Relaxed structures from a DFT study of interstitial Cl in Ta3N5 (Cmcm)

They can include metastable forms and reference structures, such as a clean host or a free molecule. Learned potentials proposed many of the starting structures, and made any amorphous part.

A periodic cell (ClN50Ta30, charge -1), relaxed in r2SCAN:
81
Lattice="0 -10.2616 0 0 0 10.2984 -9.6807 -5.1308 0" pbc="T T T"
Ta -7.737 -11.665 0.624
Ta -3.853 -11.641 0.611
Ta -5.789 -6.521 0.608
Ta -1.923 -6.517 0.618
N -7.721 -7.19 0.694
Ta -9.665 -6.469 0.666
N -5.792 -12.25 0.754
N -3.867 -7.121 0.755
N -0.001 -7.131 0.766
N -1.918 -1.99 0.763
N -0.476 -9.741 1.103
N -7.733 -9.817 1.227
N -3.881 -9.792 1.221
N -5.624 -4.654 1.19
N -1.933 -4.665 1.227
N -7.735 -12.64 2.567
Ta -7.736 -8.304 2.572
Ta -3.868 -8.256 2.571
Ta -0.004 -8.325 2.57
N -9.67 -7.643 2.572
N -5.808 -7.574 2.57
N -1.941 -7.551 2.57
Cl -8.025 -5.153 2.579
Ta -5.773 -3.131 2.569
Ta -1.936 -3.144 2.567
N -3.865 -2.426 2.571
N -7.713 -9.816 3.915
N -3.879 -9.792 3.922
N -1.924 -4.665 3.918
N -0.484 -9.743 4.041
N -5.614 -4.656 3.953
N -5.795 -12.253 4.385
N -7.723 -7.195 4.447
N -3.868 -7.123 4.385
N 0 -7.135 4.373
N -1.921 -1.991 4.378
Ta -7.738 -11.663 4.52
Ta -3.854 -11.642 4.535
Ta -9.669 -6.471 4.476
Ta -5.793 -6.521 4.538
Ta -1.925 -6.516 4.526
Ta -7.75 -8.906 5.767
Ta -3.876 -8.902 5.763
Ta -0.048 -8.905 5.786
Ta -5.801 -3.778 5.769
Ta -1.921 -3.761 5.752
N -7.745 -13.474 5.886
N -9.676 -8.285 5.889
N -5.8 -8.316 5.916
N -1.968 -8.26 5.95
N -3.851 -3.159 5.923
N -7.766 -10.785 6.365
N -3.847 -10.752 6.373
N -9.564 -5.635 6.359
N -5.845 -5.633 6.375
N -1.944 -5.604 6.365
N -5.8 -12.967 7.722
Ta -7.735 -12.296 7.722
Ta -3.84 -12.295 7.722
N -7.741 -7.895 7.72
N -3.888 -7.814 7.721
N -0.01 -7.826 7.721
Ta -5.802 -7.167 7.723
Ta -9.643 -7.147 7.718
Ta -1.944 -7.134 7.723
N -1.908 -2.685 7.723
N -7.743 -10.783 9.071
N -3.845 -10.751 9.068
N -9.568 -5.635 9.08
N -5.831 -5.632 9.064
N -1.93 -5.602 9.075
N -5.802 -8.316 9.528
N -1.969 -8.26 9.494
N -3.852 -3.159 9.522
N -7.747 -13.474 9.556
N -9.676 -8.285 9.554
Ta -7.754 -8.905 9.675
Ta -3.879 -8.9 9.675
Ta -0.049 -8.906 9.651
Ta -5.802 -3.776 9.668
Ta -1.922 -3.758 9.684

A periodic cell (ClN50Ta30, charge -1), relaxed in r2SCAN:
81
Lattice="0 -10.2616 0 0 0 10.2984 -9.6807 -5.1308 0" pbc="T T T"
Ta -7.71 -11.622 0.616
Ta -3.864 -11.643 0.621
Ta -5.821 -6.507 0.623
Ta -1.977 -6.498 0.604
Ta -0.004 -1.35 0.628
N -0.008 -7.075 0.737
N -5.796 -12.26 0.755
N -7.755 -7.118 0.769
N -3.898 -7.131 0.754
N -1.937 -1.989 0.765
N -7.412 -9.77 1.144
N -2.271 -4.646 1.148
N -3.858 -9.792 1.228
N -0.01 -9.747 1.223
N -5.836 -4.658 1.229
N -7.747 -12.657 2.572
Ta -7.791 -8.254 2.569
Ta -3.904 -8.257 2.571
Ta -0.023 -8.207 2.572
N -5.82 -7.567 2.572
N -1.953 -7.539 2.574
Cl 0.001 -4.744 2.593
Ta -5.81 -3.12 2.574
Ta -1.914 -3.132 2.57
N -3.875 -2.441 2.571
N -0.008 -2.148 2.568
N -3.86 -9.793 3.92
N -0.005 -9.747 3.921
N -5.833 -4.66 3.919
N -7.394 -9.772 4.002
N -2.282 -4.649 4
N -5.796 -12.264 4.39
N -7.758 -7.121 4.373
N -3.9 -7.133 4.39
N -0.009 -7.081 4.408
N -1.937 -1.992 4.376
Ta -7.715 -11.62 4.534
Ta -3.865 -11.643 4.527
Ta -5.824 -6.509 4.527
Ta -1.98 -6.499 4.542
Ta -0.007 -1.349 4.516
Ta -7.729 -8.909 5.778
Ta -3.883 -8.898 5.763
Ta -0.005 -8.88 5.759
Ta -5.815 -3.763 5.764
Ta -1.966 -3.777 5.775
N -7.744 -13.414 5.898
N -5.797 -8.28 5.939
N -1.946 -8.287 5.901
N -3.891 -3.152 5.938
N -0.004 -3.172 5.886
N -7.82 -10.752 6.387
N -3.889 -10.747 6.368
N -5.807 -5.614 6.367
N -1.887 -5.621 6.391
N -0.004 -0.468 6.38
N -5.826 -12.96 7.723
Ta -7.754 -12.285 7.724
Ta -3.875 -12.28 7.724
N -0.003 -7.85 7.721
N -7.743 -7.814 7.721
N -3.861 -7.829 7.724
Ta -1.92 -7.157 7.721
Ta -9.676 -7.142 7.721
Ta -5.792 -7.148 7.724
N -1.942 -2.679 7.723
N -7.8 -10.75 9.055
N -3.89 -10.745 9.075
N -9.678 -5.598 9.057
N -5.803 -5.613 9.077
N -1.89 -5.62 9.054
N -7.746 -13.415 9.547
N -5.797 -8.28 9.51
N -1.946 -8.287 9.546
N -3.892 -3.152 9.51
N -0.004 -3.172 9.557
Ta -7.731 -8.905 9.661
Ta -3.884 -8.896 9.679
Ta -0.009 -8.88 9.685
Ta -5.818 -3.762 9.678
Ta -1.966 -3.774 9.664

A periodic cell (ClN50Ta30, charge +1), relaxed in HSE06:
81
Lattice="0 -10.2616 0 0 0 10.2984 -9.6807 -5.1308 0" pbc="T T T"
Ta -7.752 -11.617 0.607
Ta -3.897 -11.612 0.609
Ta -5.777 -6.469 0.593
Ta -1.927 -6.475 0.62
Ta -0.032 -1.349 0.626
N -7.737 -7.062 0.74
N -1.969 -1.955 0.745
N -5.829 -12.226 0.774
N -3.867 -7.09 0.761
N -0.002 -7.071 0.792
N -3.893 -9.762 1.216
N -0.026 -9.755 1.21
N -7.714 -9.736 1.19
N -5.817 -4.629 1.208
N -1.929 -4.62 1.224
Ta -7.713 -8.152 2.46
N -0.028 -2.292 2.515
N -7.76 -12.689 2.601
Ta -0.031 -8.26 2.588
Ta -3.881 -8.24 2.565
N -1.953 -7.564 2.583
N -5.803 -7.507 2.552
Ta -5.827 -3.124 2.566
Ta -1.979 -3.074 2.551
N -3.889 -2.427 2.568
Cl -9.096 -9.908 3.61
N -7.291 -9.817 3.886
N -3.886 -9.781 3.932
N -0.008 -9.802 3.924
N -5.838 -4.663 3.929
N -1.934 -4.659 3.928
N -5.793 -12.28 4.4
N -7.772 -7.197 4.38
N -0.048 -7.221 4.436
N -3.9 -7.116 4.393
N -1.947 -1.992 4.383
Ta -3.871 -11.631 4.542
Ta -5.833 -6.513 4.532
Ta -0.015 -1.37 4.523
Ta -7.719 -11.767 4.581
Ta -1.973 -6.531 4.556
Ta -3.891 -8.896 5.765
Ta -0.038 -8.89 5.773
Ta -5.797 -3.772 5.768
Ta -1.951 -3.76 5.784
N -7.739 -13.399 5.898
Ta -7.758 -8.84 5.868
N -5.813 -8.285 5.938
N -1.962 -8.298 5.939
N -3.875 -3.159 5.933
N -0.023 -3.148 5.962
N -7.851 -10.737 6.328
N -3.891 -10.745 6.364
N -9.679 -5.621 6.356
N -5.827 -5.619 6.359
N -1.957 -5.615 6.37
N -5.829 -12.941 7.721
Ta -3.885 -12.259 7.733
Ta -7.759 -12.247 7.733
N -7.746 -7.835 7.705
N -3.872 -7.807 7.732
N -0.002 -7.819 7.712
Ta -5.776 -7.127 7.729
Ta -1.932 -7.13 7.738
N -1.953 -2.674 7.737
Ta -0.03 -1.984 7.731
N -7.746 -10.721 9.07
N -3.894 -10.723 9.079
N -5.794 -5.582 9.064
N -1.935 -5.591 9.087
N -0.008 -0.445 9.06
N -7.759 -13.375 9.54
N -5.811 -8.258 9.528
N -1.938 -8.261 9.541
N -3.889 -3.137 9.535
N -0.003 -3.121 9.539
Ta -7.749 -8.866 9.661
Ta -3.878 -8.869 9.681
Ta -0.013 -8.879 9.681
Ta -5.823 -3.731 9.669
Ta -1.949 -3.734 9.677

A periodic cell (ClN50Ta30, net moment 1 μB), relaxed in HSE06:
81
Lattice="0 -10.2616 0 0 0 10.2984 -9.6807 -5.1308 0" pbc="T T T"
Ta -7.738 -11.631 0.586
Ta -3.885 -11.614 0.616
Ta -5.793 -6.483 0.619
Ta -1.924 -6.485 0.618
Ta -0.018 -1.372 0.648
N -9.679 -12.207 0.784
N -5.818 -12.24 0.768
N -7.739 -7.097 0.772
N -3.87 -7.093 0.765
N -1.966 -1.968 0.757
N -7.583 -9.76 1.16
N -3.881 -9.764 1.225
N -0.018 -9.765 1.214
N -5.824 -4.635 1.217
N -1.94 -4.631 1.231
Ta -7.727 -8.233 2.519
N -0.025 -2.303 2.533
N -7.756 -12.705 2.587
Ta -0.03 -8.255 2.6
Ta -3.89 -8.241 2.574
N -1.955 -7.554 2.585
N -5.804 -7.511 2.564
Ta -5.834 -3.121 2.578
Ta -1.994 -3.106 2.585
N -3.885 -2.413 2.574
Cl -9.274 -10.037 3.286
N -3.86 -9.776 3.94
N -0.015 -9.802 3.918
N -5.837 -4.655 3.93
N -7.064 -9.754 3.999
N -2.229 -4.64 3.978
N -5.805 -12.259 4.39
N -7.768 -7.175 4.381
N -0.045 -7.216 4.438
N -3.901 -7.12 4.402
N -1.951 -1.989 4.393
Ta -7.733 -11.626 4.507
Ta -3.881 -11.623 4.549
Ta -5.832 -6.504 4.537
Ta -1.989 -6.504 4.548
Ta -0.016 -1.373 4.525
Ta -3.88 -8.884 5.772
Ta -0.014 -8.866 5.762
Ta -7.739 -8.848 5.838
Ta -1.971 -3.756 5.779
Ta -5.82 -3.744 5.764
N -7.744 -13.371 5.884
N -1.957 -8.285 5.938
N -0.013 -3.168 5.923
N -5.795 -8.257 5.956
N -3.893 -3.135 5.951
N -7.903 -10.731 6.324
N -3.897 -10.733 6.375
N -9.671 -5.621 6.354
N -5.831 -5.597 6.362
N -1.886 -5.611 6.375
N -5.832 -12.931 7.726
Ta -7.764 -12.25 7.711
Ta -3.882 -12.261 7.737
N -7.74 -7.822 7.708
N -3.861 -7.795 7.744
N 0 -7.838 7.714
Ta -5.779 -7.118 7.733
Ta -1.919 -7.13 7.733
N -1.945 -2.672 7.74
Ta -0.013 -1.987 7.719
N -7.769 -10.727 9.055
N -3.892 -10.72 9.087
N -5.792 -5.587 9.077
N -1.934 -5.594 9.089
N -0.001 -0.463 9.066
N -7.754 -13.389 9.531
N -9.677 -8.264 9.545
N -5.803 -8.253 9.525
N -1.93 -8.268 9.546
N -3.883 -3.14 9.532
Ta -7.736 -8.875 9.667
Ta -3.873 -8.865 9.686
Ta -0.007 -8.896 9.689
Ta -5.82 -3.739 9.679
Ta -1.94 -3.736 9.688

A periodic cell (ClN50Ta30, charge -1), relaxed in HSE06:
81
Lattice="0 -10.2616 0 0 0 10.2984 -9.6807 -5.1308 0" pbc="T T T"
Ta -7.783 -11.628 0.601
Ta -3.843 -11.623 0.614
Ta -9.676 -6.515 0.62
Ta -5.814 -6.487 0.629
Ta -1.949 -6.51 0.622
N -5.818 -12.22 0.739
N -7.75 -7.129 0.771
N -3.883 -7.127 0.775
N -0.024 -7.137 0.758
N -1.928 -2.006 0.758
N -8.069 -9.777 1.141
N -3.554 -9.771 1.138
N -9.671 -14.925 1.221
N -1.964 -4.66 1.222
N -5.822 -4.62 1.217
Ta -5.834 -13.343 2.572
N -7.764 -12.673 2.572
Cl -5.809 -9.873 2.597
Ta -7.728 -8.27 2.571
Ta -3.92 -8.261 2.57
Ta -0.035 -8.262 2.571
N -1.949 -7.57 2.572
N -5.82 -7.293 2.568
Ta -1.941 -3.125 2.573
N -3.876 -2.401 2.571
N -0.006 -2.445 2.571
N -9.671 -14.925 3.926
N -1.96 -4.661 3.925
N -5.816 -4.622 3.926
N -8.082 -9.781 4.01
N -3.535 -9.775 4.012
N -5.82 -12.226 4.405
N -7.749 -7.131 4.371
N -3.886 -7.13 4.367
N -0.027 -7.14 4.386
N -1.927 -2.009 4.386
Ta -7.787 -11.631 4.545
Ta -3.847 -11.625 4.534
Ta -9.676 -6.514 4.529
Ta -5.816 -6.487 4.516
Ta -1.952 -6.511 4.529
Ta -7.773 -8.904 5.773
Ta -3.855 -8.902 5.777
Ta -0.008 -8.894 5.759
Ta -1.942 -3.76 5.76
Ta -5.812 -3.747 5.754
N -7.753 -13.409 5.904
N -5.811 -8.294 5.891
N -1.922 -8.271 5.942
N -3.869 -3.145 5.902
N -0.018 -3.142 5.941
N -7.692 -10.75 6.384
N -3.947 -10.749 6.378
N -5.812 -5.599 6.37
N -1.932 -5.612 6.359
N -0.015 -0.482 6.36
N -9.667 -12.955 7.724
N -5.809 -12.978 7.721
Ta -7.724 -12.281 7.72
Ta -3.879 -12.279 7.722
N -7.747 -7.806 7.724
N -3.868 -7.809 7.724
Ta -9.68 -7.144 7.725
Ta -5.799 -7.134 7.722
Ta -1.917 -7.144 7.725
N -1.951 -2.693 7.723
N -7.694 -10.749 9.059
N -3.929 -10.75 9.06
N -5.805 -5.597 9.067
N -1.928 -5.611 9.085
N -0.015 -0.481 9.084
N -7.753 -13.408 9.542
N -1.924 -8.271 9.507
N -3.871 -3.144 9.542
N -0.018 -3.142 9.507
N -5.811 -8.293 9.553
Ta -7.772 -8.903 9.667
Ta -3.858 -8.904 9.664
Ta -0.01 -8.891 9.681
Ta -1.944 -3.759 9.68
Ta -5.816 -3.747 9.689

A periodic cell (ClN50Ta30, net moment 1 μB), relaxed in HSE06:
81
Lattice="0 -10.2616 0 0 0 10.2984 -9.6807 -5.1308 0" pbc="T T T"
Ta -7.748 -11.638 0.572
Ta -3.883 -11.621 0.607
Ta -5.792 -6.509 0.633
Ta -1.92 -6.485 0.601
Ta -0.012 -1.36 0.605
N -3.848 -7.103 0.749
N -1.945 -1.97 0.75
N -9.676 -12.244 0.753
N -5.815 -12.217 0.767
N -7.755 -7.106 0.76
N -7.918 -9.766 1.149
N -9.679 -14.903 1.205
N -3.873 -9.766 1.218
N -5.798 -4.643 1.201
N -1.939 -4.637 1.213
Ta -7.78 -8.247 2.515
N -5.794 -7.455 2.524
N -0.015 -2.384 2.55
N -7.743 -12.72 2.571
Ta 0 -8.258 2.564
Ta -3.833 -8.232 2.567
N -1.927 -7.545 2.564
Ta -5.811 -3.135 2.587
Ta -1.945 -3.115 2.56
N -3.866 -2.418 2.572
Cl -6.222 -10.072 3.264
N -9.654 -14.92 3.918
N -5.799 -4.682 3.903
N -1.95 -4.649 3.925
N -8.424 -9.763 3.98
N -3.579 -9.764 3.963
N -5.771 -12.372 4.429
N -7.734 -7.182 4.375
N -3.864 -7.119 4.382
N -0.004 -7.132 4.384
N -1.919 -1.993 4.389
Ta -7.752 -11.639 4.501
Ta -3.828 -11.629 4.525
Ta -9.662 -6.506 4.525
Ta -5.798 -6.511 4.515
Ta -1.927 -6.496 4.533
Ta -9.676 -14.01 5.751
Ta -3.843 -8.892 5.764
Ta -7.757 -8.85 5.824
Ta -1.937 -3.758 5.758
Ta -5.798 -3.746 5.753
N -7.743 -13.379 5.875
N -5.795 -8.31 5.908
N -1.912 -8.27 5.939
N -3.85 -3.159 5.925
N -0.012 -3.135 5.946
N -7.596 -10.738 6.31
N -9.668 -5.603 6.348
N -5.817 -5.633 6.343
N -3.932 -10.748 6.357
N -1.916 -5.607 6.36
N -5.804 -12.979 7.702
N -9.652 -12.932 7.716
Ta -7.703 -12.254 7.699
Ta -3.867 -12.265 7.719
N -7.743 -7.826 7.698
N -3.857 -7.809 7.725
Ta -5.773 -7.127 7.707
Ta -1.902 -7.135 7.723
N -1.942 -2.668 7.731
Ta -0.004 -1.991 7.72
N -7.71 -10.733 9.043
N -3.868 -10.729 9.076
N -5.802 -5.603 9.056
N -1.914 -5.594 9.075
N -0.006 -0.461 9.065
N -7.733 -13.394 9.522
N -5.809 -8.273 9.534
N -1.924 -8.275 9.52
N -3.877 -3.142 9.531
N -0.005 -3.128 9.511
Ta -9.676 -14.005 9.668
Ta -7.759 -8.88 9.659
Ta -3.873 -8.873 9.674
Ta -5.807 -3.772 9.675
Ta -1.943 -3.738 9.672

A periodic cell (ClN50Ta30, charge +1), relaxed in DD-RSH-CAM:
81
Lattice="0 -10.2616 0 0 0 10.2984 -9.6807 -5.1308 0" pbc="T T T"
Ta -7.752 -11.617 0.608
Ta -3.897 -11.612 0.61
Ta -5.777 -6.469 0.595
Ta -1.927 -6.475 0.621
Ta -0.032 -1.35 0.628
N -7.737 -7.063 0.742
N -1.969 -1.956 0.746
N -5.829 -12.227 0.775
N -3.867 -7.091 0.762
N -0.002 -7.072 0.793
N -3.893 -9.763 1.215
N -0.026 -9.756 1.209
N -7.714 -9.737 1.19
N -5.817 -4.63 1.208
N -1.929 -4.621 1.223
Ta -7.713 -8.155 2.46
N -0.028 -2.293 2.516
N -7.76 -12.691 2.601
Ta -0.032 -8.263 2.588
Ta -3.881 -8.243 2.565
N -1.954 -7.566 2.582
N -5.803 -7.509 2.553
Ta -5.827 -3.127 2.565
Ta -1.98 -3.077 2.55
N -3.889 -2.429 2.568
Cl -9.096 -9.908 3.614
N -7.287 -9.818 3.888
N -3.885 -9.781 3.933
N -0.008 -9.803 3.925
N -5.837 -4.665 3.93
N -1.935 -4.66 3.928
N -5.792 -12.28 4.398
N -7.772 -7.198 4.379
N -0.049 -7.221 4.435
N -3.9 -7.118 4.391
N -1.947 -1.993 4.382
Ta -3.87 -11.631 4.541
Ta -5.832 -6.513 4.531
Ta -0.015 -1.37 4.522
Ta -7.719 -11.767 4.58
Ta -1.973 -6.531 4.555
Ta -3.891 -8.896 5.766
Ta -0.039 -8.889 5.774
Ta -5.797 -3.771 5.769
Ta -1.951 -3.76 5.784
N -7.738 -13.397 5.899
Ta -7.759 -8.839 5.869
N -5.813 -8.284 5.939
N -1.962 -8.297 5.941
N -3.875 -3.158 5.934
N -0.024 -3.147 5.963
N -7.85 -10.736 6.328
N -3.892 -10.744 6.364
N -9.68 -5.619 6.355
N -5.827 -5.618 6.358
N -1.957 -5.614 6.369
N -5.829 -12.939 7.721
Ta -3.885 -12.257 7.733
Ta -7.758 -12.244 7.734
N -7.746 -7.834 7.704
N -3.872 -7.804 7.731
N -0.001 -7.817 7.712
Ta -5.776 -7.124 7.729
Ta -1.931 -7.127 7.738
N -1.953 -2.672 7.737
Ta -0.03 -1.981 7.73
N -7.746 -10.72 9.071
N -3.894 -10.722 9.079
N -5.794 -5.581 9.065
N -1.935 -5.59 9.087
N -0.009 -0.445 9.06
N -7.759 -13.375 9.539
N -5.811 -8.257 9.527
N -1.938 -8.26 9.54
N -3.889 -3.136 9.533
N -0.003 -3.12 9.538
Ta -7.75 -8.866 9.66
Ta -3.878 -8.868 9.68
Ta -0.013 -8.879 9.68
Ta -5.823 -3.731 9.667
Ta -1.949 -3.734 9.676

A periodic cell (ClN50Ta30, net moment 1 μB), relaxed in DD-RSH-CAM:
81
Lattice="0 -10.2616 0 0 0 10.2984 -9.6807 -5.1308 0" pbc="T T T"
Ta -7.738 -11.631 0.588
Ta -3.884 -11.615 0.617
Ta -5.792 -6.484 0.62
Ta -1.924 -6.485 0.619
Ta -0.018 -1.373 0.65
N -9.679 -12.207 0.786
N -5.819 -12.241 0.77
N -7.739 -7.098 0.773
N -3.87 -7.094 0.766
N -1.966 -1.969 0.758
N -7.585 -9.761 1.159
N -3.881 -9.765 1.224
N -0.019 -9.766 1.213
N -5.824 -4.636 1.216
N -1.941 -4.632 1.23
Ta -7.726 -8.235 2.518
N -0.026 -2.304 2.533
N -7.756 -12.708 2.587
Ta -0.03 -8.257 2.6
Ta -3.89 -8.244 2.574
N -1.955 -7.556 2.585
N -5.803 -7.513 2.564
Ta -5.834 -3.124 2.578
Ta -1.995 -3.109 2.585
N -3.885 -2.415 2.574
Cl -9.275 -10.038 3.287
N -3.86 -9.777 3.94
N -0.014 -9.802 3.919
N -5.837 -4.656 3.93
N -7.061 -9.755 4
N -2.228 -4.641 3.979
N -5.804 -12.26 4.388
N -7.768 -7.177 4.379
N -0.045 -7.216 4.436
N -3.901 -7.121 4.401
N -1.951 -1.991 4.392
Ta -7.731 -11.628 4.507
Ta -3.88 -11.623 4.548
Ta -5.832 -6.504 4.536
Ta -1.989 -6.504 4.546
Ta -0.016 -1.374 4.524
Ta -3.88 -8.883 5.773
Ta -0.014 -8.865 5.762
Ta -7.74 -8.847 5.84
Ta -1.971 -3.756 5.78
Ta -5.819 -3.744 5.765
N -7.743 -13.371 5.887
N -1.957 -8.284 5.939
N -0.013 -3.167 5.924
N -5.795 -8.257 5.957
N -3.893 -3.134 5.952
N -7.903 -10.73 6.324
N -3.897 -10.732 6.374
N -9.671 -5.619 6.353
N -5.831 -5.597 6.361
N -1.887 -5.61 6.374
N -5.832 -12.929 7.726
Ta -3.881 -12.259 7.737
Ta -7.764 -12.247 7.711
N -7.74 -7.82 7.709
N -3.86 -7.793 7.744
N 0 -7.836 7.714
Ta -5.779 -7.116 7.733
Ta -1.919 -7.127 7.733
N -1.945 -2.67 7.74
Ta -0.013 -1.984 7.719
N -7.769 -10.726 9.056
N -3.892 -10.719 9.087
N -5.792 -5.587 9.077
N -1.934 -5.593 9.089
N -0.001 -0.462 9.067
N -7.754 -13.388 9.53
N -9.677 -8.263 9.543
N -5.803 -8.252 9.524
N -1.93 -8.266 9.545
N -3.884 -3.139 9.53
Ta -7.737 -8.875 9.666
Ta -3.874 -8.865 9.685
Ta -0.007 -8.895 9.688
Ta -5.82 -3.738 9.678
Ta -1.941 -3.735 9.686

A periodic cell (ClN50Ta30, charge -1), relaxed in DD-RSH-CAM:
81
Lattice="0 -10.2616 0 0 0 10.2984 -9.6807 -5.1308 0" pbc="T T T"
Ta -7.783 -11.628 0.602
Ta -3.843 -11.623 0.615
Ta -9.676 -6.514 0.621
Ta -5.814 -6.489 0.631
Ta -1.948 -6.509 0.623
N -5.818 -12.221 0.741
N -7.75 -7.13 0.772
N -3.882 -7.128 0.776
N -0.024 -7.138 0.76
N -1.928 -2.007 0.759
N -8.066 -9.777 1.14
N -3.556 -9.771 1.137
N -9.672 -14.925 1.221
N -1.964 -4.66 1.222
N -5.822 -4.622 1.217
Ta -5.835 -13.346 2.572
N -7.764 -12.676 2.572
Cl -5.809 -9.877 2.597
Ta -7.73 -8.272 2.571
Ta -3.918 -8.263 2.569
Ta -0.036 -8.265 2.571
N -1.948 -7.572 2.572
N -5.82 -7.297 2.567
Ta -1.942 -3.128 2.572
N -3.877 -2.403 2.57
N -0.007 -2.446 2.571
N -9.671 -14.926 3.927
N -1.96 -4.662 3.925
N -5.816 -4.624 3.927
N -8.08 -9.781 4.011
N -3.537 -9.775 4.013
N -5.82 -12.228 4.403
N -7.75 -7.132 4.37
N -3.885 -7.131 4.366
N -0.027 -7.141 4.385
N -1.927 -2.01 4.385
Ta -7.787 -11.632 4.544
Ta -3.847 -11.625 4.533
Ta -9.676 -6.514 4.528
Ta -5.816 -6.488 4.515
Ta -1.952 -6.51 4.528
Ta -7.773 -8.903 5.774
Ta -3.855 -8.902 5.778
Ta -0.009 -8.893 5.76
Ta -1.942 -3.76 5.761
Ta -5.812 -3.747 5.754
N -7.753 -13.408 5.906
N -5.811 -8.293 5.893
N -1.922 -8.269 5.943
N -3.869 -3.144 5.903
N -0.018 -3.141 5.943
N -7.691 -10.749 6.383
N -3.948 -10.748 6.377
N -5.812 -5.598 6.369
N -1.933 -5.611 6.359
N -0.015 -0.481 6.359
N -9.667 -12.953 7.724
N -5.809 -12.977 7.721
Ta -7.724 -12.278 7.72
Ta -3.878 -12.276 7.722
N -7.747 -7.803 7.724
N -3.868 -7.806 7.724
Ta -9.679 -7.142 7.725
Ta -5.799 -7.131 7.722
Ta -1.916 -7.141 7.725
N -1.951 -2.691 7.723
N -7.693 -10.748 9.06
N -3.93 -10.749 9.06
N -5.805 -5.597 9.068
N -1.928 -5.61 9.085
N -0.015 -0.479 9.084
N -7.753 -13.407 9.541
N -1.924 -8.27 9.506
N -3.871 -3.143 9.541
N -0.018 -3.141 9.505
N -5.811 -8.292 9.551
Ta -7.772 -8.903 9.666
Ta -3.858 -8.903 9.662
Ta -0.011 -8.89 9.681
Ta -1.944 -3.758 9.679
Ta -5.816 -3.747 9.688

A periodic cell (ClN50Ta30, net moment 1 μB), relaxed in DD-RSH-CAM:
81
Lattice="0 -10.2616 0 0 0 10.2984 -9.6807 -5.1308 0" pbc="T T T"
Ta -7.747 -11.638 0.574
Ta -3.882 -11.621 0.608
Ta -5.791 -6.51 0.635
Ta -1.919 -6.485 0.602
Ta -0.012 -1.361 0.606
N -9.676 -12.245 0.755
N -5.815 -12.217 0.768
N -7.756 -7.107 0.761
N -3.848 -7.104 0.75
N -1.945 -1.971 0.751
N -7.916 -9.766 1.147
N -9.68 -14.904 1.204
N -3.872 -9.767 1.217
N -5.798 -4.644 1.2
N -1.939 -4.638 1.212
Ta -7.782 -8.249 2.515
N -5.794 -7.456 2.524
N -0.015 -2.386 2.549
N -7.743 -12.722 2.571
Ta -0.001 -8.261 2.563
Ta -3.833 -8.235 2.566
N -1.927 -7.547 2.564
Ta -5.812 -3.138 2.587
Ta -1.946 -3.117 2.559
N -3.866 -2.42 2.572
Cl -6.221 -10.073 3.264
N -9.654 -14.921 3.918
N -5.798 -4.683 3.903
N -1.95 -4.65 3.925
N -8.428 -9.764 3.981
N -3.579 -9.764 3.964
N -5.771 -12.373 4.428
N -7.734 -7.184 4.374
N -3.865 -7.12 4.38
N -0.005 -7.133 4.382
N -1.92 -1.995 4.388
Ta -7.754 -11.641 4.501
Ta -3.828 -11.628 4.523
Ta -9.662 -6.507 4.524
Ta -5.798 -6.511 4.514
Ta -1.928 -6.496 4.532
Ta -9.677 -14.01 5.752
Ta -3.843 -8.892 5.766
Ta -7.756 -8.849 5.826
Ta -1.938 -3.757 5.759
Ta -5.798 -3.744 5.754
N -7.744 -13.379 5.877
N -5.794 -8.308 5.91
N -1.912 -8.269 5.941
N -3.85 -3.158 5.926
N -0.011 -3.135 5.947
N -7.596 -10.737 6.309
N -9.669 -5.603 6.348
N -5.817 -5.631 6.342
N -3.932 -10.747 6.357
N -1.917 -5.606 6.359
N -5.803 -12.977 7.702
N -9.651 -12.93 7.716
Ta -7.702 -12.252 7.699
Ta -3.866 -12.262 7.719
N -7.743 -7.824 7.698
N -3.856 -7.807 7.725
Ta -5.772 -7.123 7.707
Ta -1.901 -7.132 7.723
N -1.942 -2.666 7.731
Ta -0.004 -1.989 7.719
N -7.709 -10.732 9.044
N -3.868 -10.728 9.077
N -5.801 -5.602 9.057
N -1.914 -5.593 9.075
N -0.006 -0.46 9.065
N -7.733 -13.393 9.522
N -5.809 -8.272 9.533
N -1.923 -8.274 9.518
N -3.877 -3.141 9.53
N -0.005 -3.127 9.51
Ta -9.676 -14.005 9.667
Ta -7.759 -8.88 9.657
Ta -3.874 -8.873 9.672
Ta -5.807 -3.771 9.674
Ta -1.944 -3.737 9.67
